Trigonal Ir3VO6 from first principles

This crystal was derived from Ti3VO6 (R3; itself made from Ti2O3 by substitution) by replacing Ti by Ir.

Method
Structure relaxed by PBEsol in the program Quantum ESPRESSO. Also run on that structure: r2SCAN (GPAW). Relaxed separately: the machine-learned potential CHGNet 0.3.0 and rev-vdW-DF2 (VASP).

Computing times, on virtual CPUs of a shared server
Method | k-points | One run
PBEsol (Quantum ESPRESSO) | 7×7×7 | 2.6 min on 8 CPUs
rev-vdW-DF2 (VASP) | 7×7×7 | not given
r2SCAN (GPAW) | 7×7×7 | not given
CHGNet 0.3.0 | n/a | under 1 s on 1 CPU
One run is the wall time to compute the 10-atom cell from scratch, at fixed geometry with those k-points, plus any analysis of its bands, orbitals and charges, which differs between methods.

Spin-orbit coupling is left out of the properties listed below, though the crystal holds Ir. The spins were started parallel, and another order may lie lower.

Structure
The crystal is trigonal (R3). Its primitive cell in POSCAR format:
Ir3VO6
1.0
2.596 -1.4988 4.5461
0 2.9976 4.5461
-2.596 -1.4988 4.5461
O Ir V
6 3 1
Direct
0.7565 0.0522 0.4372
0.0522 0.4372 0.7565
0.4372 0.7565 0.0522
0.2567 0.9373 0.5566
0.9373 0.5566 0.2567
0.5566 0.2567 0.9373
0.8446 0.8446 0.8446
0.3512 0.3512 0.3512
0.1527 0.1527 0.1527
0.6552 0.6552 0.6552

V has 6 O at 2.02 to 2.04 Å; Ir has 6 O at 2.02 to 2.12 Å.

Properties
Property | Method and value
Band gap (eV) | PBEsol gives 0.15, r2SCAN gives 0.49, rev-vdW-DF2 gives 0.19
Formation energy (eV/atom) | PBEsol gives −0.847
Spin moment per atom (μB) | PBEsol gives 0.20, r2SCAN gives 0.20, rev-vdW-DF2 gives 0.20
Volume per atom (Å³) | PBEsol gives 10.61, CHGNet 0.3.0 gives 10.93, rev-vdW-DF2 gives 10.89
Bulk modulus (GPa) | CHGNet 0.3.0 gives 183

The PBEsol gap is so narrow that the bands may be crossed or inverted.

Stability
At 0 K, CHGNet 0.3.0 finds no imaginary vibration in a supercell of 80 atoms.